Cd3ZnTe4 (C2/m)

The starting structure is that of CdTe (Fm-3m), with 1/4 of the Cd replaced by Zn in one ordered arrangement.

How was it computed?
r2SCAN: meta-GGA DFT (VASP), gave the structure
PBEsol: plane-wave DFT (VASP), relaxed for itself
PET-OMAD-S: machine-learned potential, relaxed for itself
SG4: plane-wave DFT (VASP), at the r2SCAN geometry

Computing times, on virtual CPUs of a shared Intel Xeon server
Method | k-points | One run
r2SCAN (VASP) | 9×9×5 | 5 min on 16 CPUs
PBEsol (VASP) | 9×9×5 | 3.3 min on 4 CPUs
SG4 (VASP) | 9×9×5 | 4.8 min on 2 CPUs
PET-OMAD-S | n/a | under 1 s on 1 CPU
One run is the wall time to compute the 8-atom cell from scratch, at fixed geometry with those k-points, plus any analysis of its bands, orbitals and charges, which differs between methods.

A machine-learned potential finds that this structure, once disturbed, distorts and gains at least 69 meV per atom. SG4 is a GGA for solids, built on the semiclassical atom's expansion to fourth order. The density of states is a broadened average over interpolated bands, and can be 20% or more from the value at the Fermi level itself.

Where are the atoms?
The crystal is monoclinic (C2/m). Its primitive cell in POSCAR format:
Cd3ZnTe4
1.0
7.0736 -2.1422 -0.091
7.0736 2.1422 -0.091
-1.3797 0 7.3184
Zn Cd Te
1 3 4
Direct
0 0 0
0.5 0.5 0.5
0.7518 0.7518 0.2437
0.2482 0.2482 0.7563
0.1213 0.1213 0.3299
0.621 0.621 0.8523
0.8787 0.8787 0.6701
0.379 0.379 0.1477

What does the calculation predict?
Formation energy (eV/atom): r2SCAN gives −0.347, PBEsol gives −0.223, PET-OMAD-S gives −0.232
Volume per atom (Å³): r2SCAN gives 27.66, PBEsol gives 25.93, PET-OMAD-S gives 25.86
Density of states at E_F (states/eV per atom): r2SCAN gives 0.16, PBEsol gives 0.49, SG4 gives 0.28

It has no band gap in r2SCAN, and the states at the Fermi level are mainly Te p.

What is known of its stability?
At 0 K, PET-OMAD-S finds almost no stiffness against one strain.